Relaxed structures: Hf2Ge

Shear strain was applied to Hf2Ge between [001] and [110]. The strain is the decrease of the right angle between them, in hundredths of a radian. Only the atoms relaxed in the strained cells.

Hf2Ge (I4/mcm), +1.5% shear strain between [001] and [110], relaxed in r2SCAN:
{"group": "C2/m", "cell": {"a": 5.276, "b": 9.344, "c": 5.331, "beta": 118.8}, "sites": [["Ge", "4g", 0, 0.2504, 0], ["Hf", "4h", 0, 0.1551, 0.5], ["Hf", "4i", 0.1569, 0.5, 0.8102]]}

Hf2Ge (I4/mcm), +1.5% shear strain between [001] and [110], relaxed in PBEsol:
{"group": "C2/m", "cell": {"a": 5.245, "b": 9.27, "c": 5.291, "beta": 118.85}, "sites": [["Ge", "4g", 0, 0.2496, 0], ["Hf", "4h", 0, 0.3448, 0.5], ["Hf", "4i", 0.1569, 0, 0.8105]]}

Hf2Ge (I4/mcm), +1.5% shear strain between [001] and [110], relaxed in HSE06:
{"group": "C2/m", "cell": {"a": 5.274, "b": 9.381, "c": 5.346, "beta": 118.69}, "sites": [["Ge", "4g", 0, 0.2492, 0], ["Hf", "4h", 0, 0.3451, 0.5], ["Hf", "4i", 0.1589, 0, 0.8099]]}

Hf2Ge (I4/mcm), +3% shear strain between [001] and [110], relaxed in r2SCAN:
{"group": "C2/m", "cell": {"a": 5.277, "b": 9.344, "c": 5.297, "beta": 118.14}, "sites": [["Ge", "4g", 0, 0.2508, 0], ["Hf", "4h", 0, 0.1551, 0.5], ["Hf", "4i", 0.1588, 0.5, 0.8104]]}

Hf2Ge (I4/mcm), +3% shear strain between [001] and [110], relaxed in PBEsol:
{"group": "C2/m", "cell": {"a": 5.245, "b": 9.27, "c": 5.257, "beta": 118.19}, "sites": [["Ge", "4g", 0, 0.2507, 0], ["Hf", "4h", 0, 0.1552, 0.5], ["Hf", "4i", 0.1586, 0.5, 0.8107]]}

Hf2Ge (I4/mcm), +3% shear strain between [001] and [110], relaxed in HSE06:
{"group": "C2/m", "cell": {"a": 5.274, "b": 9.381, "c": 5.312, "beta": 118.03}, "sites": [["Ge", "4g", 0, 0.2486, 0], ["Hf", "4h", 0, 0.3451, 0.5], ["Hf", "4i", 0.1619, 0, 0.8101]]}

Hf2Ge (I4/mcm), +4.5% shear strain between [001] and [110], relaxed in r2SCAN:
{"group": "C2/m", "cell": {"a": 5.278, "b": 9.344, "c": 5.262, "beta": 117.48}, "sites": [["Ge", "4g", 0, 0.2512, 0], ["Hf", "4h", 0, 0.1551, 0.5], ["Hf", "4i", 0.1607, 0.5, 0.8106]]}

Hf2Ge (I4/mcm), +4.5% shear strain between [001] and [110], relaxed in PBEsol:
{"group": "C2/m", "cell": {"a": 5.246, "b": 9.27, "c": 5.223, "beta": 117.53}, "sites": [["Ge", "4g", 0, 0.2489, 0], ["Hf", "4h", 0, 0.3448, 0.5], ["Hf", "4i", 0.1605, 0, 0.8109]]}

Hf2Ge (I4/mcm), +4.5% shear strain between [001] and [110], relaxed in HSE06:
{"group": "C2/m", "cell": {"a": 5.275, "b": 9.381, "c": 5.278, "beta": 117.37}, "sites": [["Ge", "4g", 0, 0.2518, 0], ["Hf", "4h", 0, 0.155, 0.5], ["Hf", "4i", 0.1642, 0.5, 0.8105]]}
